Relaxed structures: BiSb3S3Te3

Sheets with different numbers of (001) layers were taken from layered BiSb3S3Te3, stacked as in the bulk. Indices refer to the conventional cell of the ordered crystal (Cm). Each sheet stands free in vacuum, and its atoms and in-plane lattice relaxed.

BiSb3S3Te3 (Cm), relaxed in PBE+D3(BJ) (VASP):
{"group": "Cm", "cell": {"a": 14.803, "b": 4.049, "c": 9.201, "beta": 94.27}, "sites": [["Bi", "2a", 0.0124, 0, 0.7789], ["S", "2a", 0.0578, 0.5, 0.3363], ["S", "2a", 0.3523, 0, 0.0231], ["S", "2a", 0.433, 0, 0.6344], ["Sb", "2a", 0.237, 0, 0.2091], ["Sb", "2a", 0.2759, 0.5, 0.8099], ["Sb", "2a", 0.4801, 0.5, 0.2016], ["Te", "2a", 0.134, 0.5, 0.9985], ["Te", "2a", 0.1803, 0, 0.616], ["Te", "2a", 0.337, 0.5, 0.3922]]}

A sheet of BiSb3S3Te3 (Cm), 1 layer, unstable to distortion according to a learned potential, relaxed in PBE+D3(BJ) (VASP):
10
Lattice="4.0117 0 0 -2.0059 7.1877 0 0 0 20.1226" pbc="T T F"
S 2.006 0.641 6.284
Te 2.006 4.131 6.496
Bi 2.006 6.881 7.698
Sb 0 3.07 8.376
Te 0 5.388 9.97
S 2.006 2.103 10.341
Sb 2.006 4 11.952
Sb 0 0.413 12.055
S 0 6.601 13.34
Te 0 2.71 13.721

A sheet of BiSb3S3Te3 (Cm), 2 layers, relaxed in PBE+D3(BJ) (VASP):
20
Lattice="4.0312 0 0 -2.0156 7.2736 0 0 0 29.2974" pbc="T T F"
S 2.016 0.581 6.248
Te 2.016 4.141 6.419
Bi 2.016 6.893 7.641
Sb 0 3.054 8.279
Te 0 5.365 9.891
S 2.016 2.102 10.255
Sb 0 0.4 11.897
Sb 2.016 4.01 11.867
S 0 6.622 13.155
Te 0 2.691 13.593
Te 2.016 5.107 15.742
S 2.016 1.465 15.847
Bi 0 0.432 17.216
Sb 0 3.864 17.529
Te 0 6.085 19.268
S 2.016 2.838 19.516
Sb 0 1.109 21.226
Sb 2.016 4.677 21.192
S 2.016 0.105 22.498
Te 0 3.367 22.937
